Magnetic moments of ErCo2In3 (Cmcm)

The starting structure is that of CaCo2Ga3 (Cmcm), with Ca replaced by Er, and Ga replaced by In.

Method
VASP relaxed the atoms and the lattice in PBE, with PBE PAW potentials (Co, In_d, Er_3), a 520 eV cutoff, Gaussian smearing of 0.1 eV and 4×4×5 k-points along the computed cell's own vectors. The spins are collinear and spin–orbit coupling is left out, so no moment has an orbital part. An atom's moment is the part within a sphere round it, so the atoms' moments needn't add up to the cell's.

Computing times, on virtual CPUs of a shared server
Method | k-points | Work | Runs | Total CPU time
PBE (VASP) | 4×4×5 | 1 cell of 12 atoms, relaxed | 6 | 4.8 h
A total includes any relaxation, mostly from another method's geometry, and further runs for band edges, spin states, other properties or references, whose cells and meshes can differ.

The atoms moved far, or the cell changed much in shape, as it relaxed. So its bonds may not be those of the starting structure. The 4f electrons of Er are frozen in the core, as in Er³⁺, so no computed moment includes theirs. By Hund's rules the free ion has 9 μB, from spin and orbit together, and a crystal's field can lower that. The PBE formation energy is against the pure elements, each relaxed by the same method, and has no fitted corrections. In a test on known compounds, such values lay typically 0.05 eV per atom from measured enthalpies, and over 0.18 in one case of ten. It doesn't show whether the crystal is stable against other compounds.

Structure
The crystal is orthorhombic, Cmcm (No. 63), with a = 9.230 Å, b = 8.756 Å, c = 5.698 Å. These and the sites are of the conventional cell, and the computed one has 12 atoms.

Element | Site | Position | Spin moment in PBE, without the 4f electrons of Er (μB)
Co | 8e | 0.2415, 0, 0 | 0.00
In | 4c | 0, 0.0407, 1/4 | 0.00
In | 8g | 0.3254, 0.2370, 1/4 | 0.00
Er | 4c | 0, 0.4035, 1/4 | 0.00

Results
Property | Method and value
Net spin moment of the 12-atom cell, without the 4f electrons of Er | PBE gives 0.01 μB
Formation energy | PBE gives −0.140 eV/atom
Volume | PBE gives 19.19 Å³ per atom

In PBE the state given has no atom with a moment of 0.1 μB or more, and no gap or one of under 0.1 eV. Its spins started with sizes of 2.5 μB on Co. The crystal was first relaxed from a start with parallel spins, and two other patterns of signs were then tried at that geometry. Both ended with much the same moments as the first. An order that wasn't tried may lie lower. The relaxation kept the symmetry of the atoms and their starting spins. Any distortions of under 0.02 Å were then averaged out.